Relaxed structures: Mg2Cd3SSe4

In Mg2Cd3SSe4, every Mg atom was replaced by Be or Zn. Each began in the structure of Mg2Cd3SSe4, and the atoms and the lattice relaxed within its symmetry.

Zn2Cd3SSe4 (Imm2), relaxed in PBEsol (VASP):
{"group": "Imm2", "cell": {"a": 4.126, "b": 20.764, "c": 5.856}, "sites": [["Cd", "2b", 0, 0.5, 0.9817], ["Cd", "4d", 0, 0.1031, 0.0062], ["S", "2a", 0, 0, 0.2339], ["Se", "4d", 0, 0.2054, 0.2738], ["Se", "4d", 0, 0.3949, 0.2309], ["Zn", "4d", 0, 0.296, 0.0064]]}
